Relaxed structures: Ga2TeSe

Biaxial strain was applied to Ga2TeSe in the (0001) plane. Positive strain is tensile. Indices refer to the conventional cell of the ordered crystal (R3m). The atoms and the rest of the lattice relaxed, so that the only stress is the imposed one.

Ga2TeSe (R3m), relaxed in HSE06+D3 (VASP):
{"group": "R3m", "cell": {"a": 3.933, "c": 25.506}, "sites": [["Ga", "3a", 0, 0, 0.0501], ["Ga", "3a", 0, 0, 0.9541], ["Se", "3a", 0, 0, 0.4259], ["Te", "3a", 0, 0, 0.2358]]}

Ga2TeSe (R3m), relaxed in optB88-vdW (SIESTA):
{"group": "R3m", "cell": {"a": 4.014, "c": 24.663}, "sites": [["Ga", "3a", 0, 0, 0.0523], ["Ga", "3a", 0, 0, 0.9519], ["Se", "3a", 0, 0, 0.431], ["Te", "3a", 0, 0, 0.2309]]}

Ga2TeSe (R3m), -1.5% biaxial strain in the (0001) plane, relaxed in HSE06+D3 (VASP):
{"group": "R3m", "cell": {"a": 3.867, "c": 25.915}, "sites": [["Ga", "3a", 0, 0, 0.0451], ["Ga", "3a", 0, 0, 0.9507], ["Se", "3a", 0, 0, 0.5744], ["Te", "3a", 0, 0, 0.7638]]}

Ga2TeSe (R3m), -1.5% biaxial strain in the (0001) plane, relaxed in rev-vdW-DF2 (Quantum ESPRESSO):
{"group": "R3m", "cell": {"a": 3.9, "c": 24.82}, "sites": [["Ga", "3a", 0, 0, 0.0471], ["Ga", "3a", 0, 0, 0.9487], ["Se", "3a", 0, 0, 0.5695], ["Te", "3a", 0, 0, 0.7687]]}

Ga2TeSe (R3m), -1.5% biaxial strain in the (0001) plane, relaxed in r2SCAN+D3(BJ) (VASP):
{"group": "R3m", "cell": {"a": 3.862, "c": 24.953}, "sites": [["Ga", "3a", 0, 0, 0.0464], ["Ga", "3a", 0, 0, 0.9493], ["Se", "3a", 0, 0, 0.5713], ["Te", "3a", 0, 0, 0.767]]}

Ga2TeSe (R3m), -1.5% biaxial strain in the (0001) plane, relaxed in LDA (GPAW):
{"group": "R3m", "cell": {"a": 3.826, "c": 24.289}, "sites": [["Ga", "3a", 0, 0, 0.0475], ["Ga", "3a", 0, 0, 0.9484], ["Se", "3a", 0, 0, 0.5685], ["Te", "3a", 0, 0, 0.7696]]}

Ga2TeSe (R3m), -1.5% biaxial strain in the (0001) plane, relaxed in optB88-vdW (SIESTA):
{"group": "R3m", "cell": {"a": 3.954, "c": 24.982}, "sites": [["Ga", "3a", 0, 0, 0.0474], ["Ga", "3a", 0, 0, 0.9484], ["Se", "3a", 0, 0, 0.5692], ["Te", "3a", 0, 0, 0.769]]}

Ga2TeSe (R3m), +1.5% biaxial strain in the (0001) plane, relaxed in HSE06+D3 (VASP):
{"group": "R3m", "cell": {"a": 3.985, "c": 24.949}, "sites": [["Ga", "3a", 0, 0, 0.0512], ["Ga", "3a", 0, 0, 0.953], ["Se", "3a", 0, 0, 0.4269], ["Te", "3a", 0, 0, 0.2348]]}

Ga2TeSe (R3m), +1.5% biaxial strain in the (0001) plane, relaxed in rev-vdW-DF2 (Quantum ESPRESSO):
{"group": "R3m", "cell": {"a": 4.019, "c": 24.265}, "sites": [["Ga", "3a", 0, 0, 0.0526], ["Ga", "3a", 0, 0, 0.9517], ["Se", "3a", 0, 0, 0.4305], ["Te", "3a", 0, 0, 0.2312]]}

Ga2TeSe (R3m), +1.5% biaxial strain in the (0001) plane, relaxed in r2SCAN+D3(BJ) (VASP):
{"group": "R3m", "cell": {"a": 3.98, "c": 24.429}, "sites": [["Ga", "3a", 0, 0, 0.0519], ["Ga", "3a", 0, 0, 0.9524], ["Se", "3a", 0, 0, 0.4286], ["Te", "3a", 0, 0, 0.2331]]}

Ga2TeSe (R3m), +1.5% biaxial strain in the (0001) plane, relaxed in LDA (GPAW):
{"group": "R3m", "cell": {"a": 3.942, "c": 23.656}, "sites": [["Ga", "3a", 0, 0, 0.0489], ["Ga", "3a", 0, 0, 0.9469], ["Se", "3a", 0, 0, 0.5683], ["Te", "3a", 0, 0, 0.7699]]}

Ga2TeSe (R3m), +1.5% biaxial strain in the (0001) plane, relaxed in optB88-vdW (SIESTA):
{"group": "R3m", "cell": {"a": 4.074, "c": 24.389}, "sites": [["Ga", "3a", 0, 0, 0.0529], ["Ga", "3a", 0, 0, 0.9512], ["Se", "3a", 0, 0, 0.431], ["Te", "3a", 0, 0, 0.2308]]}

Ga2TeSe (R3m), +3% biaxial strain in the (0001) plane, relaxed in HSE06+D3 (VASP):
{"group": "R3m", "cell": {"a": 4.044, "c": 24.604}, "sites": [["Ga", "3a", 0, 0, 0.052], ["Ga", "3a", 0, 0, 0.9523], ["Se", "3a", 0, 0, 0.4271], ["Te", "3a", 0, 0, 0.2346]]}

Ga2TeSe (R3m), +3% biaxial strain in the (0001) plane, relaxed in rev-vdW-DF2 (Quantum ESPRESSO):
{"group": "R3m", "cell": {"a": 4.078, "c": 23.975}, "sites": [["Ga", "3a", 0, 0, 0.0534], ["Ga", "3a", 0, 0, 0.951], ["Se", "3a", 0, 0, 0.4306], ["Te", "3a", 0, 0, 0.231]]}

Ga2TeSe (R3m), +3% biaxial strain in the (0001) plane, relaxed in r2SCAN+D3(BJ) (VASP):
{"group": "R3m", "cell": {"a": 4.038, "c": 24.192}, "sites": [["Ga", "3a", 0, 0, 0.0481], ["Ga", "3a", 0, 0, 0.9475], ["Se", "3a", 0, 0, 0.5716], ["Te", "3a", 0, 0, 0.7668]]}

Ga2TeSe (R3m), +3% biaxial strain in the (0001) plane, relaxed in LDA (GPAW):
{"group": "R3m", "cell": {"a": 4.0, "c": 23.332}, "sites": [["Ga", "3a", 0, 0, 0.0539], ["Ga", "3a", 0, 0, 0.9504], ["Se", "3a", 0, 0, 0.4318], ["Te", "3a", 0, 0, 0.2299]]}

Ga2TeSe (R3m), +3% biaxial strain in the (0001) plane, relaxed in optB88-vdW (SIESTA):
{"group": "R3m", "cell": {"a": 4.134, "c": 24.121}, "sites": [["Ga", "3a", 0, 0, 0.0537], ["Ga", "3a", 0, 0, 0.9506], ["Se", "3a", 0, 0, 0.4309], ["Te", "3a", 0, 0, 0.2308]]}

Ga2TeSe (R3m), +3% biaxial strain in the (0001) plane, other dimensions held, relaxed in HSE06+D3 (VASP):
{"group": "R3m", "cell": {"a": 4.044, "c": 25.21}, "sites": [["Ga", "3a", 0, 0, 0.0508], ["Ga", "3a", 0, 0, 0.9534], ["Se", "3a", 0, 0, 0.4251], ["Te", "3a", 0, 0, 0.2367]]}

Ga2TeSe (R3m), +3% biaxial strain in the (0001) plane, other dimensions held, relaxed in rev-vdW-DF2 (Quantum ESPRESSO):
{"group": "R3m", "cell": {"a": 4.078, "c": 24.547}, "sites": [["Ga", "3a", 0, 0, 0.0523], ["Ga", "3a", 0, 0, 0.952], ["Se", "3a", 0, 0, 0.4287], ["Te", "3a", 0, 0, 0.233]]}

Ga2TeSe (R3m), +3% biaxial strain in the (0001) plane, other dimensions held, relaxed in r2SCAN+D3(BJ) (VASP):
{"group": "R3m", "cell": {"a": 4.038, "c": 24.719}, "sites": [["Ga", "3a", 0, 0, 0.0472], ["Ga", "3a", 0, 0, 0.9485], ["Se", "3a", 0, 0, 0.5732], ["Te", "3a", 0, 0, 0.7651]]}

Ga2TeSe (R3m), +3% biaxial strain in the (0001) plane, other dimensions held, relaxed in LDA (GPAW):
{"group": "R3m", "cell": {"a": 4.0, "c": 23.987}, "sites": [["Ga", "3a", 0, 0, 0.0526], ["Ga", "3a", 0, 0, 0.9516], ["Se", "3a", 0, 0, 0.4295], ["Te", "3a", 0, 0, 0.2322]]}

Ga2TeSe (R3m), +3% biaxial strain in the (0001) plane, other dimensions held, relaxed in optB88-vdW (SIESTA):
{"group": "R3m", "cell": {"a": 4.134, "c": 24.662}, "sites": [["Ga", "3a", 0, 0, 0.0527], ["Ga", "3a", 0, 0, 0.9516], ["Se", "3a", 0, 0, 0.4292], ["Te", "3a", 0, 0, 0.2325]]}
